Relaxed structures: C

Sheets with different numbers of (0001) layers were taken from layered C, stacked as in the bulk. Each sheet stands free in vacuum, and its atoms and in-plane lattice relaxed.

A sheet of C (R-3m), 3 layers, relaxed in rVV10:
6
Lattice="2.4701 0 0 -1.2351 2.1392 0 0 0 19.882" pbc="T T F"
C 0 0 6.437
C 0 1.426 6.437
C 0 0 10.022
C 0 1.426 10.023
C 1.235 0.713 13.422
C 0 1.426 13.422
